Tetragonal NaHgAs from first principles

This crystal was modelled from NaMgAs (P4/nmm) by replacing Mg by Hg.

VASP relaxed the cell in PBEsol, with PBE PAW potentials (Na_pv, As, Hg), a 450 eV cutoff, Gaussian smearing of 0.1 eV. A copy was also relaxed with the machine-learned potential SevenNet-0 and LAK (VASP).

Computing times, on virtual CPUs of a shared server
Method | k-points | One run
PBEsol (VASP) | 9×9×6 | 1.9 min on 1 CPU
LAK (VASP) | 9×9×6 | 4.3 min on 6 CPUs
SevenNet-0 | n/a | under 1 s on 1 CPU
One run is the wall time to compute the 6-atom cell from scratch, at fixed geometry with those k-points, plus any analysis of its bands, orbitals and charges, which differs between methods.

The density of states is a broadened average over interpolated bands, and can be 20% or more from the value at the Fermi level itself.

Method | Formation energy (eV/atom) | Volume per atom (Å³) | Density of states at E_F (states/eV per atom) | Highest phonon at Γ (cm⁻¹)
PBEsol | −0.192 | 23.59 | 0.17 | 176
SevenNet-0 | −0.186 | 26.04 | n/a | 169
LAK | n/a | 25.37 | 0.14 | n/a

It has no band gap in PBEsol, and the states at the Fermi level are mainly As p and Hg s.

At 0 K, PBEsol finds it unstable, with imaginary vibration at the zone centre (down to 36i cm⁻¹).

The crystal is tetragonal (P4/nmm). Its primitive cell in fractional coordinates:
a, b, c = 4.44, 4.44, 7.181 Å; α, β, γ = 90°, 90°, 90°
Na 0.5 0 0.3413
Na 0 0.5 0.6587
Hg 0.5 0.5 0
Hg 0 0 0
As 0.5 0 0.759
As 0 0.5 0.241